Relaxed structures: Ta2Mo3

Films of Ta2Mo3 with (0001) faces were cut to different thicknesses. Each has the bulk's composition, and bare surfaces. Indices refer to the conventional cell of the ordered crystal (R-3m). On the cubic axes of the simpler crystal in which Mo and Ta aren't told apart, (0001) is of the type {111}. The in-plane lattice was held at the bulk's, and all atoms relaxed.

Ta2Mo3 (R-3m), relaxed in r2SCAN+SOC:
{"group": "R-3m", "cell": {"a": 4.512, "c": 14.015}, "sites": [["Mo", "3a", 0, 0, 0], ["Mo", "6c", 0, 0, 0.1953], ["Ta", "6c", 0, 0, 0.3963]]}

The (0001) surface of Ta2Mo3 (R-3m), 4.6 Å film, relaxed in r2SCAN:
5
Lattice="4.5119 0 0 -2.2559 3.9074 0 0 0 16.8226" pbc="T T F"
Mo 0 0 6.77
Ta 2.256 1.302 7.585
Mo 0 2.605 8.411
Ta 0 0 9.238
Mo 2.256 1.302 10.052

The (0001) surface of Ta2Mo3 (R-3m), 4.6 Å film, relaxed in PBEsol:
5
Lattice="4.4883 0 0 -2.2442 3.887 0 0 0 16.8226" pbc="T T F"
Mo 0 0 6.782
Ta 2.244 1.296 7.579
Mo 0 2.591 8.411
Ta 0 0 9.244
Mo 2.244 1.296 10.04

The (0001) surface of Ta2Mo3 (R-3m), 4.6 Å film, relaxed in r2SCAN+SOC:
5
Lattice="4.5108 0 0 -2.2554 3.9065 0 0 0 16.8226" pbc="T T F"
Mo 0 0 6.768
Ta 2.255 1.302 7.583
Mo 0 2.604 8.411
Ta 0 0 9.239
Mo 2.255 1.302 10.054

The (0001) surface of Ta2Mo3 (R-3m), 9.3 Å film, relaxed in r2SCAN:
10
Lattice="4.5119 0 0 -2.2559 3.9074 0 0 0 21.4539" pbc="T T F"
Mo 0 0 6.758
Ta 2.256 1.302 7.58
Mo 0 2.605 8.351
Ta 0 0 9.302
Mo 2.256 1.302 10.301
Mo 0 2.605 11.153
Ta 0 0 12.152
Mo 2.256 1.302 13.103
Ta 0 2.605 13.874
Mo 0 0 14.696

The (0001) surface of Ta2Mo3 (R-3m), 9.3 Å film, relaxed in PBEsol:
10
Lattice="4.4883 0 0 -2.2442 3.887 0 0 0 21.4539" pbc="T T F"
Mo 0 0 6.804
Ta 2.244 1.296 7.588
Mo 0 2.591 8.357
Ta 0 0 9.328
Mo 2.244 1.296 10.298
Mo 0 2.591 11.156
Ta 0 0 12.126
Mo 2.244 1.296 13.097
Ta 0 2.591 13.866
Mo 0 0 14.65

The (0001) surface of Ta2Mo3 (R-3m), 9.3 Å film, relaxed in r2SCAN+SOC:
10
Lattice="4.5108 0 0 -2.2554 3.9065 0 0 0 21.4539" pbc="T T F"
Mo 0 0 6.753
Ta 2.255 1.302 7.579
Mo 0 2.604 8.357
Ta 0 0 9.3
Mo 2.255 1.302 10.303
Mo 0 2.604 11.151
Ta 0 0 12.154
Mo 2.255 1.302 13.097
Ta 0 2.604 13.875
Mo 0 0 14.701

The (0001) surface of Ta2Mo3 (R-3m), 13.9 Å film, relaxed in r2SCAN:
15
Lattice="4.5119 0 0 -2.2559 3.9074 0 0 0 26.0851" pbc="T T F"
Mo 0 0 6.752
Ta 2.256 1.302 7.574
Mo 0 2.605 8.348
Ta 0 0 9.286
Mo 2.256 1.302 10.307
Mo 0 2.605 11.119
Ta 0 0 12.165
Mo 2.256 1.302 13.043
Ta 0 2.605 13.92
Mo 0 0 14.966
Mo 2.256 1.302 15.778
Ta 0 2.605 16.799
Mo 0 0 17.737
Ta 2.256 1.302 18.511
Mo 0 2.605 19.333

The (0001) surface of Ta2Mo3 (R-3m), 13.9 Å film, relaxed in PBEsol:
15
Lattice="4.4883 0 0 -2.2442 3.887 0 0 0 26.0851" pbc="T T F"
Mo 0 0 6.809
Ta 2.244 1.296 7.606
Mo 0 2.591 8.384
Ta 0 0 9.329
Mo 2.244 1.296 10.325
Mo 0 2.591 11.141
Ta 0 0 12.167
Mo 2.244 1.296 13.043
Ta 0 2.591 13.919
Mo 0 0 14.944
Mo 2.244 1.296 15.76
Ta 0 2.591 16.756
Mo 0 0 17.701
Ta 2.244 1.296 18.479
Mo 0 2.591 19.276

The (0001) surface of Ta2Mo3 (R-3m), 13.9 Å film, relaxed in r2SCAN+SOC:
15
Lattice="4.5108 0 0 -2.2554 3.9065 0 0 0 26.0851" pbc="T T F"
Mo 0 0 6.748
Ta 2.255 1.302 7.572
Mo 0 2.604 8.35
Ta 0 0 9.286
Mo 2.255 1.302 10.307
Mo 0 2.604 11.118
Ta 0 0 12.166
Mo 2.255 1.302 13.043
Ta 0 2.604 13.919
Mo 0 0 14.967
Mo 2.255 1.302 15.778
Ta 0 2.604 16.799
Mo 0 0 17.735
Ta 2.255 1.302 18.513
Mo 0 2.604 19.337

The (0001) surface of Ta2Mo3 (R-3m), 18.5 Å film, relaxed in r2SCAN:
20
Lattice="4.5119 0 0 -2.2559 3.9074 0 0 0 30.7164" pbc="T T F"
Mo 0 0 6.729
Ta 2.256 1.302 7.546
Mo 0 2.605 8.328
Ta 0 0 9.266
Mo 2.256 1.302 10.282
Mo 0 2.605 11.093
Ta 0 0 12.141
Mo 2.256 1.302 13.028
Ta 0 2.605 13.9
Mo 0 0 14.964
Mo 2.256 1.302 15.752
Ta 0 2.605 16.816
Mo 0 0 17.689
Ta 2.256 1.302 18.575
Mo 0 2.605 19.623
Mo 0 0 20.434
Ta 2.256 1.302 21.45
Mo 0 2.605 22.388
Ta 0 0 23.17
Mo 2.256 1.302 23.988

The (0001) surface of Ta2Mo3 (R-3m), 18.5 Å film, relaxed in PBEsol:
20
Lattice="4.4883 0 0 -2.2442 3.887 0 0 0 30.7164" pbc="T T F"
Mo 0 0 6.809
Ta 2.244 1.296 7.599
Mo 0 2.591 8.387
Ta 0 0 9.332
Mo 2.244 1.296 10.321
Mo 0 2.591 11.137
Ta 0 0 12.164
Mo 2.244 1.296 13.051
Ta 0 2.591 13.921
Mo 0 0 14.961
Mo 2.244 1.296 15.756
Ta 0 2.591 16.796
Mo 0 0 17.666
Ta 2.244 1.296 18.553
Mo 0 2.591 19.579
Mo 0 0 20.395
Ta 2.244 1.296 21.385
Mo 0 2.591 22.329
Ta 0 0 23.118
Mo 2.244 1.296 23.908

The (0001) surface of Ta2Mo3 (R-3m), 18.5 Å film, relaxed in r2SCAN+SOC:
20
Lattice="4.5108 0 0 -2.2554 3.9065 0 0 0 30.7164" pbc="T T F"
Mo 0 0 6.725
Ta 2.255 1.302 7.545
Mo 0 2.604 8.33
Ta 0 0 9.266
Mo 2.255 1.302 10.283
Mo 0 2.604 11.093
Ta 0 0 12.143
Mo 2.255 1.302 13.028
Ta 0 2.604 13.9
Mo 0 0 14.964
Mo 2.255 1.302 15.753
Ta 0 2.604 16.816
Mo 0 0 17.689
Ta 2.255 1.302 18.574
Mo 0 2.604 19.624
Mo 0 0 20.434
Ta 2.255 1.302 21.451
Mo 0 2.604 22.386
Ta 0 0 23.171
Mo 2.255 1.302 23.991
